Tetragonal Rb5AuO2Te from first principles

Rb5AuO2Te was derived from K5AuO2Te (P4/mmm) by replacing K by Rb.

Structure relaxed by HSE06 in our DFT code. Also run on that structure: r2SCAN+rVV10 (VASP). Relaxed separately: r2SCAN (our DFT code) and the machine-learned potential MACE-MPA-0.

Computing times, on virtual CPUs of a shared AMD EPYC server
Method | k-points | One run
HSE06 (our DFT code) | 5×5×3 | 35 s on 4 CPUs
r2SCAN (our DFT code) | 5×5×3 | 32 s on 1 CPU
r2SCAN+rVV10 (VASP) | 5×5×3 | not given
OFR2 (VASP) | 5×5×3 | not given
r2SCANh (our DFT code) | 3×3×2 | 62 s on 1 CPU
MACE-MPA-0 | n/a | under 1 s on 1 CPU
One run is the wall time to compute the 9-atom cell from scratch, at fixed geometry with those k-points, plus any analysis of its bands, orbitals and charges, which differs between methods. Semilocal runs correct the energies, forces and stresses of r2SCANh (our DFT code) for a coarse k-mesh, and a single run's time leaves them out.

Spin-orbit coupling is left out of the properties listed below, though the crystal holds Te.

The crystal is tetragonal (P4/mmm). Its primitive cell in extended XYZ format, in Å:
9
Lattice="5.6852 0 0 0 5.6852 0 0 0 9.5424" pbc="T T T"
O 0 0 2.773
O 0 0 6.77
Rb 0 0 0
Rb 0 2.843 2.507
Rb 0 2.843 7.035
Rb 2.843 0 2.507
Rb 2.843 0 7.035
Te 2.843 2.843 0
Au 0 0 4.771

Property | HSE06 | r2SCAN | MACE-MPA-0 | r2SCAN+rVV10
Band gap (eV) | 2.32 | 1.42 | n/a | 1.22
Formation energy (eV/atom) | −1.034 | −1.177 | −1.089 | n/a
Volume per atom (Å³) | 34.27 | 33.93 | 34.46 | n/a
Bulk modulus (GPa) | 21 | 22 | 21 | n/a
Harmonic-mean electron mass (m_e) | n/a | 0.941 | n/a | n/a
Shear modulus (GPa) | 10 | 10 | 10 | n/a
Debye temperature from elasticity (K) | 155 | 160 | 158 | n/a

In HSE06 the gap is indirect. PBEsol+D3(BJ) in the program VASP disagrees on the volume per atom, giving 31.41 Å³.

At 0 K, PBEsol in our DFT code finds no imaginary vibration at the zone centre.